Sr2TiGeO6 (Fm-3m)

Sr2TiGeO6 was built from Sr2ZrSnO6 (Fm-3m) by replacing Sn by Ge, then replacing Zr by Ti.

Method
We optimised the atoms and lattice with plane-wave PBEsol in VASP, keeping the symmetry. We then ran the hybrid B3LYP (our DFT code) and local-orbital PBE+U (SIESTA; U = 3.5 eV on Ti 3d) on the result.

Computing times, on virtual CPUs of a shared Intel Xeon (Granite Rapids) server
Method | k-points | One run
PBEsol (VASP) | 6×6×6 | not given
PBE+U (SIESTA) | 6×6×6 | not given
r2SCAN (our DFT code) | 6×6×6 | 12 s on 1 CPU
B3LYP (our DFT code) | 3×3×3 | 31 s on 1 CPU
One run is the wall time to compute the 10-atom cell from scratch, at fixed geometry with those k-points, plus any analysis of its bands, orbitals and charges, which differs between methods.

A static permittivity above about 25 can be sensitive to the pseudopotential for Ti. Programs then differ by 10 to 40%, and two that agree can share an error.

Properties
Property | Method and value
Band gap (eV) | PBEsol gives 2.78, B3LYP gives 4.73, PBE+U gives 2.93
Formation energy (eV/atom) | PBEsol gives −2.853
Volume per atom (Å³) | PBEsol gives 11.40
Mean static permittivity | PBEsol gives 37.9
Bulk modulus (GPa) | PBEsol gives 186
Harmonic-mean electron mass (m_e) | PBE+U gives 0.488

In PBEsol the gap is direct; the valence edge is mainly O p; the conduction edge is mainly Ti d.

Stability
At 0 K, PBEsol finds no imaginary vibration at the zone centre, though PBEsol+U in our DFT code finds it unstable, with imaginary vibration at the zone centre (down to 28i cm⁻¹).

Structure
data_Sr2TiGeO6
_symmetry_space_group_name_H-M 'Fm-3m'
_symmetry_Int_Tables_number 225
_cell_length_a 7.697
_cell_length_b 7.697
_cell_length_c 7.697
_cell_angle_alpha 90
_cell_angle_beta 90
_cell_angle_gamma 90
loop_
_atom_site_label
_atom_site_fract_x
_atom_site_fract_y
_atom_site_fract_z
O1 0 0 0.2467
Sr1 0.25 0.25 0.25
Ti1 0 0 0.5
Ge1 0 0 0

Ti has 6 O at 1.95 Å; Ge has 6 O at 1.90 Å.